Tetragonal BaCdTe2 from first principles

BaCdTe2 was modelled from BaCuTe2 (I-4m2) by replacing Cu by Cd.

Structure relaxed by PBEsol in our DFT code. Also run on that structure: the hybrid HSE06 (VASP). Relaxed separately: the machine-learned potential SevenNet-l3i5 and r2SCAN (our DFT code).

Computing times, on virtual CPUs of a shared AMD EPYC server
Method | k-points | One run
PBEsol (our DFT code) | 9×9×9 | 50 s on 1 CPU
r2SCAN (our DFT code) | 9×9×9 | 47 s on 1 CPU
SCAN+rVV10 (VASP) | 9×9×9 | not given
HSE06 (VASP) | 8×8×8 | not given
SevenNet-l3i5 | n/a | under 1 s on 1 CPU
One run is the wall time to compute the 4-atom cell from scratch, at fixed geometry with those k-points, plus any analysis of its bands, orbitals and charges, which differs between methods. HSE06 (VASP) takes its exact exchange from every second k-point along each axis.

The cell's proportions changed by 29% as it relaxed. Spin-orbit coupling is left out of the properties listed below, though the crystal holds Te.

The crystal is tetragonal (I-4m2). Its primitive cell in extended XYZ format, in Å:
4
Lattice="-4.333 0 0 0 4.333 0 2.1665 -2.1665 -7.3678" pbc="T T T"
Cd 0 2.166 -3.684
Te -2.166 2.166 -1.873
Te 0 0 -5.495
Ba 0 0 0

Cd has 4 Te at 2.82 Å.

Property | PBEsol | HSE06 | SevenNet-l3i5 | r2SCAN
Band gap (eV) | 0.97 | 1.71 | n/a | 1.53
Formation energy (eV/atom) | −1.015 | n/a | −1.072 | −1.246
Volume per atom (Å³) | 34.58 | n/a | 37.11 | 36.28
Bulk modulus (GPa) | 38 | n/a | 30 | 37
Harmonic-mean electron mass (m_e) | n/a | n/a | n/a | 0.425
Harmonic-mean hole mass (m_e) | 0.23 | n/a | n/a | 0.30
Shear modulus (GPa) | 16 | n/a | 10 | 15
Debye temperature from elasticity (K) | 167 | n/a | 135 | 164
Highest TO phonon at Γ (cm⁻¹) | 143 | n/a | 132 | 141

In PBEsol the gap is direct; the valence edge is mainly Te p; the conduction edge is mainly Ba d.

At 0 K, PBEsol finds no imaginary vibration at the zone centre.